Monoclinic Rb2K2Co3O6 from first principles

The starting structure is that of K4Ni3O6 (C2/m), with Ni replaced by Co, and the K on one of its sites replaced by Rb.

Method
VASP relaxed the atoms and the lattice in PBE+U, with PBE PAW potentials (O, K_sv, Co, Rb_sv), a 520 eV cutoff, Gaussian smearing of 0.05 eV, U = 3.32 eV on Co d and 4×4×3 k-points along the computed cell's own vectors. r2SCAN was run once at that geometry, with no U, from the same starting spins. The spins are collinear and spin–orbit coupling is left out, so no moment has an orbital part. An atom's moment is the part within a sphere round it, so the atoms' moments needn't add up to the cell's. In a test, such moments on V to Ni lay typically 0.2 to 0.4 μB from measured ordered moments. In a test, a search of spin orders like the one below ended with antiparallel spins for three in four known antiferromagnets, and with parallel ones for seven in eight ferromagnets.

Computing times, on virtual CPUs of a shared Intel Xeon server
Method | k-points | Work | Runs | Total CPU time
PBE+U (VASP) | 4×4×3 | 1 cell of 13 atoms, relaxed | 18 | 39 h
r2SCAN (VASP) | 4×4×3 | 1 cell of 13 atoms, fixed geometry | 1 | 25 min
A total includes any relaxation, mostly from another method's geometry, and further runs for band edges, spin states, other properties or references, whose cells and meshes can differ.

The PBE+U formation energy is against the pure elements, each relaxed by the same method but with no U on Co. It includes the fitted corrections of Wang et al. (2021) that the Materials Project uses: −0.687 eV for each O and −1.638 eV for each Co. In a test on known compounds, such values lay typically 0.05 eV per atom from measured enthalpies, and over 0.18 in one case of ten. It doesn't show whether the crystal is stable against other compounds.

Results
Property | Method and value
Net spin moment of the 13-atom cell | PBE+U gives 5.00 μB, r2SCAN gives 5.00 μB
Formation energy | PBE+U gives −1.502 eV/atom
Volume | PBE+U gives 18.17 Å³ per atom

In PBE+U the state given has parallel spins, and a gap at the computed k-points. Its spins started with sizes of 0.6 μB on Co. The crystal was first relaxed from a start with parallel spins, and two other patterns of signs were then tried at that geometry. The first state is the one given. The nearest other had antiparallel spins that cancel, and lay within 1 meV per atom of Co of it, above or below. So small a difference leaves the true order open. The same was done from high starting moments on Co, which ended 26 meV per atom higher, with up to 2.3 μB on Co. The relaxation kept the symmetry of the atoms and their starting spins. Any distortions of under 0.02 Å were then averaged out.

Structure
The crystal is monoclinic, C2/m (No. 12), with a = 9.379 Å, b = 6.310 Å, c = 7.987 Å, β = 91.6°. These and the sites are of the conventional cell, and the computed one has 13 atoms.

Element | Site | Position | Spin moment in PBE+U (μB) | Spin moment in r2SCAN (μB)
O | 8j | 0.4388, 0.3038, 0.1602 | 0.06 | 0.10
O | 4h | 0, 0.1930, 1/2 | 0.03 | 0.06
K | 4i | 0.6536, 0, 0.0974 | 0.00 | 0.00
Co | 2a | 0, 0, 0 | 1.17 | 1.34
Co | 4i | 0.0320, 0, 0.6721 | 1.74 | 1.57
Rb | 4i | 0.3195, 0, 0.3704 | 0.00 | 0.00